Relaxed structures: TaNb

In TaNb, every Ta atom was replaced by Mo, Ag or Au. Each began in the structure of TaNb, and the atoms and the lattice relaxed within its symmetry.

NbAg (Pm-3m), unstable to distortion according to a learned potential, relaxed in PBE (GPAW):
{"group": "Pm-3m", "cell": {"a": 3.305}, "sites": [["Ag", "1b", 0.5, 0.5, 0.5], ["Nb", "1a", 0, 0, 0]]}

NbMo (Pm-3m), held on the lattice of TaNb, relaxed in PBE (GPAW):
{"group": "Pm-3m", "cell": {"a": 3.313}, "sites": [["Mo", "1b", 0.5, 0.5, 0.5], ["Nb", "1a", 0, 0, 0]]}
